Trigonal Ga3Al2Sb3Bi2 from first principles

The starting structure is that of GaSb (F-43m), with 2/5 of the Sb replaced by Bi and 2/5 of the Ga replaced by Al in one ordered arrangement.

PBEsol: plane-wave DFT (VASP), gave the structure
PET-OMat-S: machine-learned potential, relaxed for itself

Computing times, on virtual CPUs of a shared server
Method | k-points | One run
PBEsol (VASP) | 7×7×7 | 2.9 min on 4 CPUs
PET-OMat-S | n/a | under 1 s on 1 CPU
One run is the wall time to compute the 10-atom cell from scratch, at fixed geometry with those k-points, plus any analysis of its bands, orbitals and charges, which differs between methods.

{"space_group": "R3m (No. 160, hexagonal axes)", "abc_angstrom": [4.393, 4.393, 53.796], "angles": [90, 90, 120], "sites": [["Al", "3a", 0, 0, 0.6013], ["Al", "3a", 0, 0, 0.8005], ["Ga", "3a", 0, 0, 0.0002], ["Ga", "3a", 0, 0, 0.1994], ["Ga", "3a", 0, 0, 0.3986], ["Sb", "3a", 0, 0, 0.651], ["Sb", "3a", 0, 0, 0.8502], ["Sb", "3a", 0, 0, 0.0495], ["Bi", "3a", 0, 0, 0.2502], ["Bi", "3a", 0, 0, 0.4493]]}

At 0 K, PET-OMat-S finds no imaginary vibration in a supercell of 40 atoms.

Property | PBEsol | PET-OMat-S
Formation energy (eV/atom) | −0.022 | −0.042
Volume per atom (Å³) | 29.96 | 31.52
Bulk modulus (GPa) | n/a | 40

It has no band gap in PBEsol.